Relaxed structures: Rb

In pure Rb, one Rb atom in 32 was replaced by K, Sr or Ba. All runs used one cell of 32 atoms, in which the atoms and the lattice relaxed.

K substituting for Rb in Rb (Im-3m), 1 in 32, relaxed in PBEsol (Quantum ESPRESSO):
{"group": "Fm-3m", "cell": {"a": 22.209}, "sites": [["K", "4a", 0, 0, 0], ["Rb", "4b", 0, 0, 0.5], ["Rb", "8c", 0.25, 0.25, 0.25], ["Rb", "24d", 0, 0.25, 0.25], ["Rb", "24e", 0, 0, 0.25], ["Rb", "32f", 0.1236, 0.1236, 0.1236], ["Rb", "32f", 0.1251, 0.1251, 0.3749]]}

Sr substituting for Rb in Rb (Im-3m), 1 in 32, relaxed in r2SCAN (VASP):
{"group": "Fm-3m", "cell": {"a": 22.836}, "sites": [["Rb", "4b", 0, 0, 0.5], ["Rb", "8c", 0.25, 0.25, 0.25], ["Rb", "24d", 0, 0.25, 0.25], ["Rb", "24e", 0, 0, 0.244], ["Rb", "32f", 0.1223, 0.1223, 0.1223], ["Rb", "32f", 0.1244, 0.1244, 0.3756], ["Sr", "4a", 0, 0, 0]]}

Sr substituting for Rb in Rb (Im-3m), 1 in 32, relaxed in PBEsol (Quantum ESPRESSO):
{"group": "Fm-3m", "cell": {"a": 22.131}, "sites": [["Rb", "4b", 0, 0, 0.5], ["Rb", "8c", 0.25, 0.25, 0.25], ["Rb", "24d", 0, 0.25, 0.25], ["Rb", "24e", 0, 0, 0.2449], ["Rb", "32f", 0.1224, 0.1224, 0.1224], ["Rb", "32f", 0.1246, 0.1246, 0.3754], ["Sr", "4a", 0, 0, 0]]}

Ba substituting for Rb in Rb (Im-3m), 1 in 32, relaxed in r2SCAN (VASP):
{"group": "Fm-3m", "cell": {"a": 22.895}, "sites": [["Ba", "4a", 0, 0, 0], ["Rb", "4b", 0, 0, 0.5], ["Rb", "8c", 0.25, 0.25, 0.25], ["Rb", "24d", 0, 0.25, 0.25], ["Rb", "24e", 0, 0, 0.2426], ["Rb", "32f", 0.124, 0.124, 0.376], ["Rb", "32f", 0.1249, 0.1249, 0.1249]]}

Ba substituting for Rb in Rb (Im-3m), 1 in 32, relaxed in PBEsol (Quantum ESPRESSO):
{"group": "Fm-3m", "cell": {"a": 22.174}, "sites": [["Ba", "4a", 0, 0, 0], ["Rb", "4b", 0, 0, 0.5], ["Rb", "8c", 0.25, 0.25, 0.25], ["Rb", "24d", 0, 0.25, 0.25], ["Rb", "24e", 0, 0, 0.2436], ["Rb", "32f", 0.1241, 0.1241, 0.3759], ["Rb", "32f", 0.1246, 0.1246, 0.1246]]}
